Relaxed structures: Hf3ZrO8

In Hf3ZrO8, one Hf atom in 6 (site 2 of 2) was replaced by Si, Sc or Y. All runs used one cell of 24 atoms, in which the atoms and the lattice relaxed.

Si substituting for Hf (site 2 of 2) in Hf3ZrO8 (Pmm2), 1 in 6, relaxed in PBEsol (Quantum ESPRESSO):
{"group": "Amm2", "cell": {"a": 7.158, "b": 7.0, "c": 10.378}, "sites": [["Hf", "2b", 0.5, 0, 0.9918], ["Hf", "8f", 0.2479, 0.2495, 0.253], ["O", "4c", 0.2072, 0, 0.6586], ["O", "4c", 0.236, 0, 0.9015], ["O", "4c", 0.292, 0, 0.1521], ["O", "4c", 0.297, 0, 0.4081], ["O", "4d", 0, 0.214, 0.3594], ["O", "4d", 0, 0.2295, 0.1125], ["O", "4e", 0.5, 0.1998, 0.8285], ["O", "4e", 0.5, 0.2076, 0.5736], ["Si", "2b", 0.5, 0, 0.4927], ["Zr", "2a", 0, 0, 0.0007], ["Zr", "2a", 0, 0, 0.5138]]}

Sc substituting for Hf (site 2 of 2) in Hf3ZrO8 (Pmm2), 1 in 6, relaxed in PBEsol (Quantum ESPRESSO):
{"group": "Amm2", "cell": {"a": 7.171, "b": 7.158, "c": 10.227}, "sites": [["Hf", "2b", 0.5, 0, 0.0016], ["Hf", "8f", 0.2534, 0.2499, 0.2502], ["O", "4c", 0.244, 0, 0.6499], ["O", "4c", 0.2502, 0, 0.8983], ["O", "4c", 0.2506, 0, 0.3957], ["O", "4c", 0.251, 0, 0.1475], ["O", "4d", 0, 0.2484, 0.1004], ["O", "4d", 0, 0.2487, 0.849], ["O", "4e", 0.5, 0.2417, 0.8535], ["O", "4e", 0.5, 0.2488, 0.1057], ["Sc", "2b", 0.5, 0, 0.5015], ["Zr", "2a", 0, 0, 0.498], ["Zr", "2a", 0, 0, 0.9983]]}

Y substituting for Hf (site 2 of 2) in Hf3ZrO8 (Pmm2), 1 in 6, spin-polarized, relaxed in PBEsol (Quantum ESPRESSO):
{"group": "Amm2", "cell": {"a": 7.242, "b": 7.197, "c": 10.318}, "sites": [["Hf", "2b", 0.5, 0, 0.9989], ["Hf", "8f", 0.2541, 0.248, 0.2507], ["O", "4c", 0.2326, 0, 0.1482], ["O", "4c", 0.2371, 0, 0.3898], ["O", "4c", 0.2501, 0, 0.6525], ["O", "4c", 0.2546, 0, 0.9008], ["O", "4d", 0, 0.2347, 0.8441], ["O", "4d", 0, 0.2456, 0.595], ["O", "4e", 0.5, 0.2308, 0.1141], ["O", "4e", 0.5, 0.2454, 0.8553], ["Y", "2b", 0.5, 0, 0.5043], ["Zr", "2a", 0, 0, 0.4973], ["Zr", "2a", 0, 0, 0.9971]]}
